Relaxed structures: MgCl2

Sheets with different numbers of (0001) layers were taken from layered MgCl2, stacked as in the bulk. Each sheet stands free in vacuum, and its atoms and in-plane lattice relaxed.

A sheet of MgCl2 (P-3m1), 1 layer, relaxed in rev-vdW-DF2 (VASP):
3
Lattice="3.6291 0 0 -1.8145 3.1429 0 0 0 15.7486" pbc="T T F"
Cl 0 2.095 6.497
Mg 0 0 7.874
Cl 1.815 1.048 9.251

A sheet of MgCl2 (P-3m1), 2 layers, relaxed in rev-vdW-DF2 (VASP):
6
Lattice="3.6296 0 0 -1.8148 3.1433 0 0 0 21.5492" pbc="T T F"
Cl 0 2.096 6.476
Mg 0 0 7.853
Cl 1.815 1.048 9.229
Cl 0 2.096 12.32
Mg 0 0 13.697
Cl 1.815 1.048 15.073

A sheet of MgCl2 (P-3m1), 3 layers, relaxed in rev-vdW-DF2 (VASP):
9
Lattice="3.6298 0 0 -1.8149 3.1435 0 0 0 27.3498" pbc="T T F"
Cl 0 2.096 6.459
Mg 0 0 7.836
Cl 1.815 1.048 9.212
Cl 0 2.096 12.299
Mg 0 0 13.675
Cl 1.815 1.048 15.051
Cl 0 2.096 18.138
Mg 0 0 19.514
Cl 1.815 1.048 20.891

A sheet of MgCl2 (P-3m1), 4 layers, relaxed in rev-vdW-DF2 (VASP):
12
Lattice="3.63 0 0 -1.815 3.1437 0 0 0 33.1504" pbc="T T F"
Cl 0 2.096 6.442
Mg 0 0 7.818
Cl 1.815 1.048 9.194
Cl 0 2.096 12.281
Mg 0 0 13.657
Cl 1.815 1.048 15.034
Cl 0 2.096 18.117
Mg 0 0 19.493
Cl 1.815 1.048 20.869
Cl 0 2.096 23.956
Mg 0 0 25.332
Cl 1.815 1.048 26.709
